Relaxed structures: TiGeO4

In TiGeO4, one Ge atom in 8 was replaced by Si, Ga or Sb. All runs used one cell of 48 atoms, in which the atoms and the lattice relaxed.

TiGeO4 (P21212), relaxed in r2SCAN+D3(BJ)+SOC:
{"group": "P2_12_12", "cell": {"a": 4.43, "b": 4.806, "c": 5.411}, "sites": [["Ge", "2b", 0, 0.5, 0.0802], ["O", "4c", 0.2223, 0.3337, 0.3558], ["O", "4c", 0.2374, 0.8249, 0.1339], ["Ti", "2a", 0, 0, 0.4208]]}

Si substituting for Ge in TiGeO4 (P21212), 1 in 8, relaxed in r2SCAN:
{"group": "C2", "cell": {"a": 13.043, "b": 10.823, "c": 8.838, "beta": 132.55}, "sites": [["Ge", "2a", 0, 0.0403, 0], ["Ge", "2a", 0, 0.5417, 0], ["Ge", "2b", 0, 0.5393, 0.5], ["Ge", "4c", 0.2468, 0.9596, 0.5004], ["Ge", "4c", 0.2482, 0.9604, 0.995], ["O", "4c", 0.0789, 0.1738, 0.4702], ["O", "4c", 0.082, 0.939, 0.4569], ["O", "4c", 0.0826, 0.1783, 0.9709], ["O", "4c", 0.0827, 0.6782, 0.4721], ["O", "4c", 0.0846, 0.6793, 0.9736], ["O", "4c", 0.0879, 0.4338, 0.9572], ["O", "4c", 0.088, 0.933, 0.9569], ["O", "4c", 0.0888, 0.4322, 0.458], ["O", "4c", 0.1562, 0.065, 0.7695], ["O", "4c", 0.1618, 0.0666, 0.2818], ["O", "4c", 0.1626, 0.5678, 0.2821], ["O", "4c", 0.163, 0.5661, 0.7833], ["O", "4c", 0.1663, 0.3213, 0.805], ["O", "4c", 0.1664, 0.8222, 0.3078], ["O", "4c", 0.1685, 0.3216, 0.3072], ["O", "4c", 0.1686, 0.8208, 0.8076], ["Si", "2b", 0, 0.0435, 0.5], ["Ti", "4c", 0.0006, 0.7906, 0.7491], ["Ti", "4c", 0.0008, 0.2901, 0.2521], ["Ti", "4c", 0.2476, 0.2095, 0.7467], ["Ti", "4c", 0.2497, 0.2084, 0.2491]]}

Ga substituting for Ge in TiGeO4 (P21212), 1 in 8, relaxed in r2SCAN:
{"group": "C2", "cell": {"a": 13.12, "b": 10.891, "c": 8.881, "beta": 132.52}, "sites": [["Ga", "2a", 0, 0.9646, 0], ["Ge", "2a", 0, 0.458, 0], ["Ge", "2b", 0, 0.4592, 0.5], ["Ge", "2b", 0, 0.9579, 0.5], ["Ge", "4c", 0.2484, 0.5403, 0.9993], ["Ge", "4c", 0.2491, 0.5418, 0.4965], ["O", "4c", 0.0809, 0.3217, 0.6919], ["O", "4c", 0.0831, 0.3215, 0.1944], ["O", "4c", 0.0837, 0.8212, 0.6941], ["O", "4c", 0.0853, 0.8181, 0.1988], ["O", "4c", 0.0863, 0.5654, 0.218], ["O", "4c", 0.0866, 0.5664, 0.7182], ["O", "4c", 0.0871, 0.0654, 0.7186], ["O", "4c", 0.092, 0.0703, 0.2302], ["O", "4c", 0.1621, 0.433, 0.0451], ["O", "4c", 0.1633, 0.4348, 0.5448], ["O", "4c", 0.1633, 0.9333, 0.5461], ["O", "4c", 0.1655, 0.1773, 0.0267], ["O", "4c", 0.1658, 0.6788, 0.5266], ["O", "4c", 0.1674, 0.6775, 0.0278], ["O", "4c", 0.1678, 0.9322, 0.0452], ["O", "4c", 0.1682, 0.1797, 0.5339], ["Ti", "4c", 0.0002, 0.712, 0.2484], ["Ti", "4c", 0.0032, 0.2085, 0.2555], ["Ti", "4c", 0.2477, 0.7939, 0.2447], ["Ti", "4c", 0.249, 0.2869, 0.249]]}

Ga substituting for Ge in TiGeO4 (P21212), 1 in 8, relaxed in PBEsol:
{"group": "C2", "cell": {"a": 13.124, "b": 10.893, "c": 8.898, "beta": 132.61}, "sites": [["Ga", "2a", 0, 0.9657, 0], ["Ge", "2a", 0, 0.4587, 0], ["Ge", "2b", 0, 0.4601, 0.5], ["Ge", "2b", 0, 0.9587, 0.5], ["Ge", "4c", 0.2487, 0.5394, 0.9997], ["Ge", "4c", 0.2491, 0.541, 0.4964], ["O", "4c", 0.0817, 0.3218, 0.6927], ["O", "4c", 0.084, 0.3217, 0.1953], ["O", "4c", 0.0848, 0.8212, 0.695], ["O", "4c", 0.086, 0.5668, 0.2178], ["O", "4c", 0.0861, 0.8185, 0.1996], ["O", "4c", 0.0869, 0.0668, 0.7184], ["O", "4c", 0.0869, 0.5679, 0.7184], ["O", "4c", 0.0921, 0.0718, 0.2299], ["O", "4c", 0.1624, 0.4315, 0.0455], ["O", "4c", 0.1633, 0.4334, 0.5449], ["O", "4c", 0.1634, 0.9317, 0.546], ["O", "4c", 0.1644, 0.1772, 0.0254], ["O", "4c", 0.1646, 0.6787, 0.5253], ["O", "4c", 0.1667, 0.6773, 0.0271], ["O", "4c", 0.1672, 0.9308, 0.0447], ["O", "4c", 0.1674, 0.1796, 0.5333], ["Ti", "4c", 0.0002, 0.7135, 0.752], ["Ti", "4c", 0.0033, 0.21, 0.2557], ["Ti", "4c", 0.2476, 0.7927, 0.2445], ["Ti", "4c", 0.2489, 0.2852, 0.2491]]}

Ga substituting for Ge in TiGeO4 (P21212), 1 in 8, relaxed in r2SCAN+D3(BJ)+SOC:
{"group": "C2", "cell": {"a": 13.089, "b": 10.862, "c": 8.857, "beta": 132.51}, "sites": [["Ga", "2a", 0, 0.9646, 0], ["Ge", "2a", 0, 0.458, 0], ["Ge", "2b", 0, 0.4593, 0.5], ["Ge", "2b", 0, 0.9579, 0.5], ["Ge", "4c", 0.2484, 0.5404, 0.9994], ["Ge", "4c", 0.2491, 0.5418, 0.4964], ["O", "4c", 0.0809, 0.3219, 0.692], ["O", "4c", 0.0831, 0.3217, 0.1946], ["O", "4c", 0.0838, 0.8215, 0.6943], ["O", "4c", 0.0853, 0.8184, 0.1989], ["O", "4c", 0.0862, 0.5656, 0.2177], ["O", "4c", 0.0867, 0.5667, 0.718], ["O", "4c", 0.087, 0.0656, 0.7183], ["O", "4c", 0.0921, 0.0705, 0.2299], ["O", "4c", 0.1622, 0.4328, 0.045], ["O", "4c", 0.1632, 0.4346, 0.5446], ["O", "4c", 0.1633, 0.933, 0.5458], ["O", "4c", 0.1655, 0.1771, 0.0267], ["O", "4c", 0.1657, 0.6786, 0.5267], ["O", "4c", 0.1674, 0.6772, 0.028], ["O", "4c", 0.1677, 0.932, 0.0448], ["O", "4c", 0.1682, 0.1793, 0.5342], ["Ti", "4c", 0.0001, 0.712, 0.2483], ["Ti", "4c", 0.0032, 0.2086, 0.2555], ["Ti", "4c", 0.2477, 0.7939, 0.2447], ["Ti", "4c", 0.249, 0.2868, 0.249]]}

Sb substituting for Ge in TiGeO4 (P21212), 1 in 8, relaxed in r2SCAN:
{"group": "C2", "cell": {"a": 13.14, "b": 10.915, "c": 8.914, "beta": 132.43}, "sites": [["Ge", "2a", 0, 0.4583, 0], ["Ge", "2b", 0, 0.4607, 0.5], ["Ge", "2b", 0, 0.9595, 0.5], ["Ge", "4c", 0.2454, 0.5405, 0.4914], ["Ge", "4c", 0.2488, 0.5429, 0.0036], ["O", "4c", 0.0806, 0.3233, 0.6913], ["O", "4c", 0.0821, 0.8223, 0.6926], ["O", "4c", 0.0822, 0.3219, 0.1933], ["O", "4c", 0.0859, 0.5661, 0.2168], ["O", "4c", 0.0859, 0.819, 0.1986], ["O", "4c", 0.0867, 0.0669, 0.7182], ["O", "4c", 0.0874, 0.5671, 0.7194], ["O", "4c", 0.0924, 0.0706, 0.2283], ["O", "4c", 0.1627, 0.4334, 0.0449], ["O", "4c", 0.1632, 0.4343, 0.5455], ["O", "4c", 0.1638, 0.9337, 0.5455], ["O", "4c", 0.1656, 0.1771, 0.0271], ["O", "4c", 0.1665, 0.678, 0.5275], ["O", "4c", 0.167, 0.1774, 0.5295], ["O", "4c", 0.1677, 0.6788, 0.0294], ["O", "4c", 0.1683, 0.9323, 0.0445], ["Sb", "2a", 0, 0.9588, 0], ["Ti", "4c", 0.0008, 0.2124, 0.7497], ["Ti", "4c", 0.0013, 0.7076, 0.7466], ["Ti", "4c", 0.2446, 0.2862, 0.744], ["Ti", "4c", 0.25, 0.2897, 0.2505]]}

Sb substituting for Ge in TiGeO4 (P21212), 1 in 8, relaxed in PBEsol:
{"group": "C2", "cell": {"a": 13.148, "b": 10.917, "c": 8.927, "beta": 132.49}, "sites": [["Ge", "2a", 0, 0.4587, 0], ["Ge", "2b", 0, 0.4613, 0.5], ["Ge", "2b", 0, 0.9601, 0.5], ["Ge", "4c", 0.2453, 0.5399, 0.491], ["Ge", "4c", 0.2487, 0.5424, 0.0035], ["O", "4c", 0.0813, 0.3233, 0.692], ["O", "4c", 0.083, 0.8223, 0.6936], ["O", "4c", 0.0831, 0.3219, 0.1943], ["O", "4c", 0.0855, 0.5674, 0.2163], ["O", "4c", 0.0865, 0.0682, 0.7182], ["O", "4c", 0.0869, 0.8188, 0.1998], ["O", "4c", 0.0873, 0.5685, 0.7193], ["O", "4c", 0.0927, 0.0723, 0.2286], ["O", "4c", 0.1628, 0.432, 0.0452], ["O", "4c", 0.1634, 0.433, 0.5459], ["O", "4c", 0.1639, 0.9323, 0.5458], ["O", "4c", 0.1648, 0.177, 0.0264], ["O", "4c", 0.1657, 0.6779, 0.5268], ["O", "4c", 0.1662, 0.1773, 0.5288], ["O", "4c", 0.1669, 0.6789, 0.0287], ["O", "4c", 0.1688, 0.9306, 0.0447], ["Sb", "2a", 0, 0.9595, 0], ["Ti", "4c", 0.0008, 0.2133, 0.7496], ["Ti", "4c", 0.0013, 0.7087, 0.7467], ["Ti", "4c", 0.2446, 0.2855, 0.7442], ["Ti", "4c", 0.25, 0.2887, 0.2504]]}

Sb substituting for Ge in TiGeO4 (P21212), 1 in 8, relaxed in r2SCAN+D3(BJ)+SOC:
{"group": "C2", "cell": {"a": 13.108, "b": 10.885, "c": 8.891, "beta": 132.42}, "sites": [["Ge", "2a", 0, 0.4583, 0], ["Ge", "2b", 0, 0.4608, 0.5], ["Ge", "2b", 0, 0.9596, 0.5], ["Ge", "4c", 0.2454, 0.5405, 0.4913], ["Ge", "4c", 0.2488, 0.5429, 0.0036], ["O", "4c", 0.0806, 0.3236, 0.6914], ["O", "4c", 0.0821, 0.8226, 0.6929], ["O", "4c", 0.0822, 0.3221, 0.1935], ["O", "4c", 0.0858, 0.5663, 0.2165], ["O", "4c", 0.086, 0.8192, 0.1989], ["O", "4c", 0.0867, 0.067, 0.718], ["O", "4c", 0.0875, 0.5673, 0.7193], ["O", "4c", 0.0926, 0.0708, 0.2282], ["O", "4c", 0.1626, 0.4332, 0.0447], ["O", "4c", 0.1632, 0.4341, 0.5453], ["O", "4c", 0.1637, 0.9335, 0.5453], ["O", "4c", 0.1655, 0.1768, 0.0273], ["O", "4c", 0.1665, 0.6777, 0.5277], ["O", "4c", 0.167, 0.1771, 0.5296], ["O", "4c", 0.1676, 0.6786, 0.0295], ["O", "4c", 0.1683, 0.932, 0.0442], ["Sb", "2a", 0, 0.9589, 0], ["Ti", "4c", 0.0008, 0.2124, 0.7497], ["Ti", "4c", 0.0013, 0.7077, 0.7467], ["Ti", "4c", 0.2446, 0.2863, 0.744], ["Ti", "4c", 0.25, 0.2897, 0.2505]]}

Sb substituting for Ge in TiGeO4 (P21212), 1 in 8, relaxed in HSE06:
{"group": "C2", "cell": {"a": 13.115, "b": 10.881, "c": 8.895, "beta": 132.47}, "sites": [["Ge", "2a", 0, 0.4581, 0], ["Ge", "2b", 0, 0.4604, 0.5], ["Ge", "2b", 0, 0.9594, 0.5], ["Ge", "4c", 0.2454, 0.5406, 0.4913], ["Ge", "4c", 0.2487, 0.5431, 0.0034], ["O", "4c", 0.0809, 0.3225, 0.6916], ["O", "4c", 0.0824, 0.8218, 0.6931], ["O", "4c", 0.0825, 0.3213, 0.1938], ["O", "4c", 0.0855, 0.5658, 0.2171], ["O", "4c", 0.086, 0.8188, 0.1987], ["O", "4c", 0.0865, 0.0668, 0.7187], ["O", "4c", 0.0869, 0.5669, 0.7197], ["O", "4c", 0.092, 0.0704, 0.2283], ["O", "4c", 0.1628, 0.4336, 0.0457], ["O", "4c", 0.1632, 0.4344, 0.5463], ["O", "4c", 0.1639, 0.9337, 0.5464], ["O", "4c", 0.1657, 0.1775, 0.0271], ["O", "4c", 0.1662, 0.6786, 0.5273], ["O", "4c", 0.1673, 0.1778, 0.5294], ["O", "4c", 0.1675, 0.6793, 0.0292], ["O", "4c", 0.1685, 0.9325, 0.0455], ["Sb", "2a", 0, 0.9586, 0], ["Ti", "4c", 0.0008, 0.2121, 0.7497], ["Ti", "4c", 0.0012, 0.7077, 0.7464], ["Ti", "4c", 0.2446, 0.2864, 0.7439], ["Ti", "4c", 0.2498, 0.29, 0.2501]]}
